Relaxed structures: Ga3Al5P5As3

One point defect at a time was put into Ga3Al5P5As3: P vacancy (site 1 of 5); P vacancy (site 4 of 5); Ga vacancy (site 3 of 3). The perfect cell has 32 atoms. Its lattice was held, and the atoms relaxed.

Ga3Al5P5As3 (Cm), relaxed in PBEsol:
{"group": "Cm", "cell": {"a": 25.663, "b": 3.919, "c": 6.776, "beta": 94.97}, "sites": [["Al", "2a", 0.002, 0, 0.0075], ["Al", "2a", 0.1242, 0, 0.376], ["Al", "2a", 0.2472, 0.5, 0.2568], ["Al", "2a", 0.374, 0.5, 0.6171], ["Al", "2a", 0.4989, 0, 0.4943], ["As", "2a", 0.0333, 0.5, 0.8421], ["As", "2a", 0.2796, 0, 0.0943], ["As", "2a", 0.4066, 0.5, 0.9675], ["Ga", "2a", 0.1288, 0.5, 0.8746], ["Ga", "2a", 0.2501, 0, 0.7423], ["Ga", "2a", 0.3748, 0, 0.1312], ["P", "2a", 0.0311, 0, 0.3475], ["P", "2a", 0.1546, 0.5, 0.2211], ["P", "2a", 0.1578, 0, 0.7163], ["P", "2a", 0.2811, 0.5, 0.5923], ["P", "2a", 0.4059, 0, 0.469]]}

A neutral P vacancy (site 1 of 5) in Ga3Al5P5As3 (Cm), 32-atom cell, spin-polarized, relaxed in r2SCAN:
31
Lattice="-0.594 -3.9237 6.762 0.594 -3.9237 -6.762 12.8513 1.9619 0.0071" pbc="T T T"
Al 3.682 -3.868 -4.215
P 6.086 -3.765 -4.122
Al 0.3 -1.967 -3.352
P 2.689 -1.955 -3.195
P 12.298 -1.988 -2.296
Al 9.97 -1.997 -2.14
Al 6.619 -3.877 -1.834
P 8.96 -3.98 -1.478
P 8.984 0.015 -1.495
Ga 3.315 -5.878 -0.89
Ga 3.266 -1.965 -0.899
As 5.766 -5.855 -0.712
As 5.702 -1.952 -0.652
Al 12.776 -5.887 -0.008
Al 12.736 -2.029 0.048
As 2.349 -3.937 0.223
As 2.367 0.012 0.207
Ga 9.366 0.022 0.905
Ga 9.149 -4.131 0.96
As 11.713 -4.002 1.116
As 11.851 -0.003 1.099
Ga 6.681 -5.756 1.585
Ga 6.254 -1.902 1.75
P 8.601 -1.983 1.912
Al 3.064 -3.937 2.566
P 5.457 -3.937 2.685
Al -0.231 -1.985 3.418
P 2.178 -1.938 3.56
Al 9.304 -1.964 4.187
P 11.677 -1.965 4.438
Al 6.026 -3.931 4.969

A neutral P vacancy (site 1 of 5) in Ga3Al5P5As3 (Cm), 32-atom cell, spin-polarized, relaxed in PBEsol:
31
Lattice="-0.5921 -3.9185 6.7505 0.5921 -3.9185 -6.7505 12.8314 1.9592 0.009" pbc="T T T"
Al 3.683 -3.86 -4.204
P 6.085 -3.747 -4.125
Al 0.3 -1.963 -3.349
P 2.686 -1.952 -3.187
P 12.282 -1.985 -2.294
Al 9.946 -1.996 -2.175
Al 6.609 -3.873 -1.836
P 8.946 -3.978 -1.469
P 8.973 0.017 -1.482
Ga 3.313 -5.87 -0.88
Ga 3.256 -1.965 -0.895
As 5.764 -5.85 -0.703
As 5.689 -1.954 -0.643
Al 12.75 -5.875 -0.007
Al 12.699 -2.031 0.05
As 2.337 -3.933 0.227
As 2.362 0.012 0.209
Ga 9.341 0.037 0.917
Ga 9.119 -4.13 0.958
As 11.669 -3.999 1.118
As 11.822 -0.002 1.1
Ga 6.699 -5.752 1.587
Ga 6.24 -1.899 1.756
P 8.584 -1.979 1.902
Al 3.068 -3.934 2.565
P 5.461 -3.941 2.676
Al -0.218 -1.979 3.412
P 2.191 -1.934 3.559
Al 9.289 -1.96 4.177
P 11.663 -1.959 4.428
Al 6.02 -3.931 4.962

A neutral P vacancy (site 4 of 5) in Ga3Al5P5As3 (Cm), 32-atom cell, spin-polarized, relaxed in r2SCAN:
31
Lattice="-0.594 -3.9237 6.762 0.594 -3.9237 -6.762 12.8513 1.9619 0.0071" pbc="T T T"
Ga 6.926 -1.959 -4.948
P 9.316 -1.959 -4.667
Al 3.611 -3.925 -4.197
P 5.987 -3.925 -3.975
P 2.682 -1.965 -3.204
Al 10.133 -1.952 -2.328
Al 6.678 -3.913 -1.709
P 9.043 -3.913 -1.433
P 9.014 -0.004 -1.44
Ga 3.317 -5.872 -0.892
Ga 3.279 -1.977 -0.91
As 5.768 -5.88 -0.593
As 5.708 -1.966 -0.628
Al 12.564 -1.962 -0.421
As 2.216 -3.928 0.088
As 2.396 0.001 0.199
Ga 9.474 -3.954 0.916
Ga 9.467 0.032 0.912
As 11.907 -3.887 1.033
As 11.908 -0.036 1.035
Ga 6.273 -1.963 1.756
P 8.632 -1.962 1.956
Al 2.94 -3.929 2.483
P 5.343 -3.923 2.749
Al -0.278 -5.815 3.376
Al -0.262 -2.038 3.381
P 2.11 -1.967 3.571
Al 9.263 -1.962 4.265
P 11.644 -1.964 4.454
Al 6.043 -3.931 5.029
Al 12.218 -1.961 6.75

A neutral P vacancy (site 4 of 5) in Ga3Al5P5As3 (Cm), 32-atom cell, spin-polarized, relaxed in PBEsol:
31
Lattice="-0.5921 -3.9185 6.7505 0.5921 -3.9185 -6.7505 12.8314 1.9592 0.009" pbc="T T T"
Ga 6.911 -1.956 -4.945
P 9.299 -1.956 -4.689
Al 3.596 -3.918 -4.175
P 5.974 -3.917 -3.973
Al 13.094 0.014 -3.324
P 2.644 -1.972 -3.182
Al 10.175 -1.945 -2.385
Al 6.689 -3.896 -1.718
P 9.058 -3.882 -1.454
P 9.027 -0.023 -1.459
Ga 3.327 -5.867 -0.889
Ga 3.272 -1.972 -0.903
As 5.784 -5.873 -0.603
As 5.699 -1.963 -0.627
Al 12.577 -1.962 -0.391
Al 12.781 -5.873 -0.004
As 2.227 -3.927 0.104
As 2.392 0.005 0.206
Ga 9.456 -3.94 0.895
Ga 9.449 0.024 0.892
As 11.888 -0.042 1.05
As 11.884 -3.874 1.052
Ga 6.255 -1.963 1.755
P 8.612 -1.96 1.944
Al 2.91 -3.929 2.503
P 5.323 -3.922 2.741
Al 12.53 -0.029 3.424
P 2.085 -1.958 3.579
Al 9.254 -1.956 4.252
P 11.624 -1.96 4.451
Al 6.054 -3.937 5.006

A neutral Ga vacancy (site 3 of 3) in Ga3Al5P5As3 (Cm), 32-atom cell, relaxed in r2SCAN:
31
Lattice="-0.594 -3.9237 6.762 0.594 -3.9237 -6.762 12.8513 1.9619 0.0071" pbc="T T T"
Ga 6.866 -1.963 -4.999
P 9.24 -1.957 -4.834
Al 3.614 -3.92 -4.174
P 5.986 -3.925 -3.978
Al 0.342 -1.953 -3.364
Al 0.323 -5.887 -3.342
P 2.7 -1.954 -3.22
Al 9.88 -1.961 -2.526
P 12.265 -1.951 -2.352
Al 6.576 -3.882 -1.689
Al 6.576 -0.057 -1.681
P 8.964 -3.909 -1.482
P 8.966 -0.018 -1.473
Ga 3.306 -5.892 -0.873
As 5.728 -5.892 -0.617
As 5.495 -1.975 -0.593
Al 0.027 -3.89 -0.074
As 2.483 -3.835 0.189
As 2.47 -0.104 0.169
Ga 9.494 -3.922 0.841
Ga 9.475 0 0.855
As 11.95 -3.914 1.033
As 11.925 0.004 1.065
Ga 6.239 -1.965 1.731
P 8.629 -1.967 1.91
Al 3.032 -3.916 2.604
P 5.399 -3.926 2.792
P 2.11 -1.957 3.599
Al 9.24 -1.964 4.234
P 11.64 -1.966 4.41
Al -0.578 -3.942 6.686

A neutral Ga vacancy (site 3 of 3) in Ga3Al5P5As3 (Cm), 32-atom cell, relaxed in PBEsol:
31
Lattice="-0.5921 -3.9185 6.7505 0.5921 -3.9185 -6.7505 12.8314 1.9592 0.009" pbc="T T T"
Ga 6.858 -1.96 -4.984
P 9.234 -1.95 -4.826
Al 3.593 -3.904 -4.174
P 5.972 -3.921 -3.969
Al 0.366 -1.948 -3.35
Al 0.327 -5.883 -3.334
P 2.723 -1.952 -3.129
Al 9.867 -1.96 -2.517
P 12.252 -1.946 -2.348
Al 6.545 -3.858 -1.674
Al 6.535 -0.081 -1.668
P 8.939 -3.9 -1.47
P 8.93 -0.027 -1.464
Ga 3.276 -5.879 -0.853
As 5.706 -5.886 -0.61
As 5.344 -1.978 -0.582
Al 0.073 -3.869 -0.084
As 2.551 -3.725 0.134
As 2.523 -0.187 0.126
Ga 9.505 -3.914 0.842
Ga 9.458 -0.002 0.854
As 11.976 -3.903 1.027
As 11.912 0.004 1.062
Ga 6.216 -1.967 1.719
P 8.608 -1.967 1.899
Al 3.01 -3.925 2.585
P 5.383 -3.924 2.788
P 2.113 -1.958 3.595
Al 9.206 -1.965 4.229
P 11.612 -1.968 4.402
Al -0.543 -3.946 6.665
